Relaxed structures: Cu3NbS4

In Cu3NbS4, every Cu atom was replaced by Li or Ag. Each began in the structure of Cu3NbS4, and the atoms and the lattice relaxed within its symmetry.

Cu3NbS4 (P-43m), relaxed in LDA (GPAW):
{"group": "P-43m", "cell": {"a": 5.354}, "sites": [["Cu", "3d", 0, 0, 0.5], ["Nb", "1a", 0, 0, 0], ["S", "4e", 0.2471, 0.2471, 0.2471]]}

Li3NbS4 (P-43m), relaxed in PBE (CP2K):
{"group": "P-43m", "cell": {"a": 6.147}, "sites": [["Li", "3d", 0, 0, 0.5], ["Nb", "1a", 0, 0, 0], ["S", "4e", 0.2149, 0.2149, 0.2149]]}

Ag3NbS4 (P-43m), relaxed in LDA (GPAW):
{"group": "P-43m", "cell": {"a": 5.833}, "sites": [["Ag", "3d", 0, 0, 0.5], ["Nb", "1a", 0, 0, 0], ["S", "4e", 0.2301, 0.2301, 0.2301]]}

Ag3NbS4 (P-43m), relaxed in PBE (CP2K):
{"group": "P-43m", "cell": {"a": 6.117}, "sites": [["Ag", "3d", 0, 0, 0.5], ["Nb", "1a", 0, 0, 0], ["S", "4e", 0.2222, 0.2222, 0.2222]]}
